Relaxed structures: Ca2PtAu

One point defect at a time was put into Ca2PtAu: Pt vacancy; Au-on-Pt antisite; N interstitial. The perfect cell has 32 atoms. Its lattice was held, and the atoms relaxed.

Ca2PtAu (Fm-3m), relaxed in r2SCAN:
{"group": "Fm-3m", "cell": {"a": 7.071}, "sites": [["Au", "4b", 0, 0, 0.5], ["Ca", "8c", 0.25, 0.25, 0.25], ["Pt", "4a", 0, 0, 0]]}

Ca2PtAu (Fm-3m), relaxed in PBEsol:
{"group": "Fm-3m", "cell": {"a": 6.999}, "sites": [["Au", "4b", 0, 0, 0.5], ["Ca", "8c", 0.25, 0.25, 0.25], ["Pt", "4a", 0, 0, 0]]}

Ca2PtAu (Fm-3m), relaxed in r2SCAN+D3(BJ)-ATM:
{"group": "Fm-3m", "cell": {"a": 7.031}, "sites": [["Au", "4b", 0, 0, 0.5], ["Ca", "8c", 0.25, 0.25, 0.25], ["Pt", "4a", 0, 0, 0]]}

A neutral Pt vacancy in Ca2PtAu (Fm-3m), 32-atom cell, relaxed in r2SCAN:
{"group": "Fm-3m", "cell": {"a": 14.142}, "sites": [["Au", "8c", 0.25, 0.25, 0.25], ["Au", "24e", 0, 0, 0.2483], ["Ca", "32f", 0.1248, 0.1248, 0.3752], ["Ca", "32f", 0.1271, 0.1271, 0.1271], ["Pt", "4b", 0, 0, 0.5], ["Pt", "24d", 0, 0.25, 0.25]]}

A neutral Pt vacancy in Ca2PtAu (Fm-3m), 32-atom cell, relaxed in PBEsol:
{"group": "Fm-3m", "cell": {"a": 13.997}, "sites": [["Au", "8c", 0.25, 0.25, 0.25], ["Au", "24e", 0, 0, 0.2496], ["Ca", "32f", 0.1249, 0.1249, 0.3751], ["Ca", "32f", 0.1269, 0.1269, 0.1269], ["Pt", "4b", 0, 0, 0.5], ["Pt", "24d", 0, 0.25, 0.25]]}

A neutral Pt vacancy in Ca2PtAu (Fm-3m), 32-atom cell, relaxed in r2SCAN+D3(BJ)-ATM:
{"group": "Fm-3m", "cell": {"a": 14.062}, "sites": [["Au", "8c", 0.25, 0.25, 0.25], ["Au", "24e", 0, 0, 0.2486], ["Ca", "32f", 0.1249, 0.1249, 0.3751], ["Ca", "32f", 0.1268, 0.1268, 0.1268], ["Pt", "4b", 0, 0, 0.5], ["Pt", "24d", 0, 0.25, 0.25]]}

A neutral Au-on-Pt antisite in Ca2PtAu (Fm-3m), 32-atom cell, relaxed in r2SCAN:
{"group": "Fm-3m", "cell": {"a": 14.142}, "sites": [["Au", "4a", 0, 0, 0], ["Au", "8c", 0.25, 0.25, 0.25], ["Au", "24e", 0, 0, 0.2486], ["Ca", "32f", 0.1244, 0.1244, 0.3756], ["Ca", "32f", 0.127, 0.127, 0.127], ["Pt", "4b", 0, 0, 0.5], ["Pt", "24d", 0, 0.25, 0.25]]}

A neutral Au-on-Pt antisite in Ca2PtAu (Fm-3m), 32-atom cell, relaxed in PBEsol:
{"group": "Fm-3m", "cell": {"a": 13.997}, "sites": [["Au", "4a", 0, 0, 0], ["Au", "8c", 0.25, 0.25, 0.25], ["Au", "24e", 0, 0, 0.2488], ["Ca", "32f", 0.1245, 0.1245, 0.3755], ["Ca", "32f", 0.1269, 0.1269, 0.1269], ["Pt", "4b", 0, 0, 0.5], ["Pt", "24d", 0, 0.25, 0.25]]}

A neutral Au-on-Pt antisite in Ca2PtAu (Fm-3m), 32-atom cell, relaxed in r2SCAN+D3(BJ)-ATM:
{"group": "Fm-3m", "cell": {"a": 14.062}, "sites": [["Au", "4a", 0, 0, 0], ["Au", "8c", 0.25, 0.25, 0.25], ["Au", "24e", 0, 0, 0.2487], ["Ca", "32f", 0.1244, 0.1244, 0.3756], ["Ca", "32f", 0.1269, 0.1269, 0.1269], ["Pt", "4b", 0, 0, 0.5], ["Pt", "24d", 0, 0.25, 0.25]]}

A neutral N interstitial in Ca2PtAu (Fm-3m), 32-atom cell, relaxed in r2SCAN:
33
Lattice="0 7.0709 7.0709 7.0709 0 7.0709 7.0709 7.0709 0" pbc="T T T"
Ca 1.742 1.719 1.746
Ca 5.287 5.218 1.88
Pt 0.109 3.535 3.562
Au 3.171 3.535 3.562
N 5.496 3.535 3.562
Au 7.07 7.106 3.563
Pt 10.581 7.061 3.562
Ca 5.287 1.853 5.245
Ca 5.287 5.218 5.245
Ca 5.289 8.873 5.296
Ca 1.742 5.352 5.379
Ca 8.856 5.359 5.386
Ca 8.813 8.79 5.379
Au 7.07 3.535 7.133
Pt 10.581 3.535 7.088
Au 3.688 7.071 7.098
Pt 6.94 7.071 7.097
Au 10.759 7.071 7.098
Pt 14.011 7.071 7.097
Au 7.07 10.606 7.063
Pt 10.581 10.606 7.108
Ca 8.813 5.352 8.817
Ca 8.856 8.783 8.809
Ca 8.856 12.43 8.809
Ca 5.289 5.27 8.899
Ca 12.36 8.872 8.899
Ca 5.287 8.924 8.951
Au 7.07 7.036 10.634
Pt 10.581 7.081 10.633
Pt 7.535 10.606 10.633
Au 10.422 10.606 10.633
Ca 12.36 12.34 12.367
Ca 8.856 8.783 12.457

A neutral N interstitial in Ca2PtAu (Fm-3m), 32-atom cell, relaxed in PBEsol:
33
Lattice="0 6.9985 6.9985 6.9985 0 6.9985 6.9985 6.9985 0" pbc="T T T"
Ca 1.728 1.698 1.725
Ca 5.234 5.172 1.854
Pt 0.137 3.499 3.526
Au 3.15 3.499 3.525
N 5.401 3.499 3.526
Au 7.003 7.029 3.526
Pt 10.471 6.983 3.526
Ca 5.234 1.827 5.198
Ca 5.234 5.171 5.198
Ca 5.237 8.786 5.238
Ca 1.728 5.3 5.327
Ca 8.763 5.305 5.332
Ca 8.727 8.697 5.327
Pt 10.471 3.499 7.01
Au 3.658 6.999 7.025
Pt 6.858 6.999 7.025
Au 10.657 6.998 7.025
Pt 13.857 6.998 7.025
Au 7.002 10.498 6.994
Pt 10.471 10.498 7.041
Au 7.002 3.499 7.056
Ca 8.726 5.3 8.723
Ca 8.763 8.692 8.718
Ca 8.763 12.304 8.718
Ca 5.237 5.212 8.812
Ca 12.236 8.785 8.812
Ca 5.234 8.825 8.852
Au 7.003 6.968 10.525
Pt 10.471 7.014 10.524
Pt 7.431 10.498 10.524
Au 10.311 10.498 10.524
Ca 12.236 12.21 12.236
Ca 8.763 8.692 12.331

A neutral N interstitial in Ca2PtAu (Fm-3m), 32-atom cell, relaxed in r2SCAN+D3(BJ)-ATM:
{"group": "I4mm", "cell": {"a": 9.944, "c": 14.062}, "sites": [["Au", "2a", 0, 0, 0.2359], ["Au", "2a", 0, 0, 0.7223], ["Au", "4b", 0, 0.5, 0.2585], ["Au", "8c", 0.2479, 0.2479, 0.4981], ["Ca", "8d", 0, 0.2385, 0.872], ["Ca", "8d", 0, 0.2453, 0.3722], ["Ca", "8d", 0, 0.2571, 0.6213], ["Ca", "8d", 0, 0.258, 0.1244], ["N", "2a", 0, 0, 0.8856], ["Pt", "2a", 0, 0, 0.0306], ["Pt", "2a", 0, 0, 0.5057], ["Pt", "4b", 0, 0.5, 0.4892], ["Pt", "8c", 0.2494, 0.2494, 0.2464]]}
